Relaxed structures: Co2HfSi2

A uniaxial stress strained Co2HfSi2 along [001]. Positive strain is tensile. Indices refer to the conventional cell of the ordered crystal (I4/mmm). The atoms and the rest of the lattice relaxed, so that the only stress is the imposed one.

Co2HfSi2 (I4/mmm), +0.8% uniaxial strain along [001], relaxed in PBEsol (VASP):
{"group": "I4/mmm", "cell": {"a": 3.681, "c": 9.598}, "sites": [["Co", "4d", 0, 0.5, 0.25], ["Hf", "2a", 0, 0, 0], ["Si", "4e", 0, 0, 0.3789]]}

Co2HfSi2 (I4/mmm), +1.6% uniaxial strain along [001], relaxed in PBEsol (VASP):
{"group": "I4/mmm", "cell": {"a": 3.673, "c": 9.674}, "sites": [["Co", "4d", 0, 0.5, 0.25], ["Hf", "2a", 0, 0, 0], ["Si", "4e", 0, 0, 0.3791]]}

Co2HfSi2 (I4/mmm), +2.4% uniaxial strain along [001], relaxed in PBEsol (VASP):
{"group": "I4/mmm", "cell": {"a": 3.665, "c": 9.75}, "sites": [["Co", "4d", 0, 0.5, 0.25], ["Hf", "2a", 0, 0, 0], ["Si", "4e", 0, 0, 0.3793]]}

Co2HfSi2 (I4/mmm), +2.4% uniaxial strain along [001], other dimensions held, relaxed in PBEsol (VASP):
{"group": "I4/mmm", "cell": {"a": 3.689, "c": 9.75}, "sites": [["Co", "4d", 0, 0.5, 0.25], ["Hf", "2a", 0, 0, 0], ["Si", "4e", 0, 0, 0.3789]]}
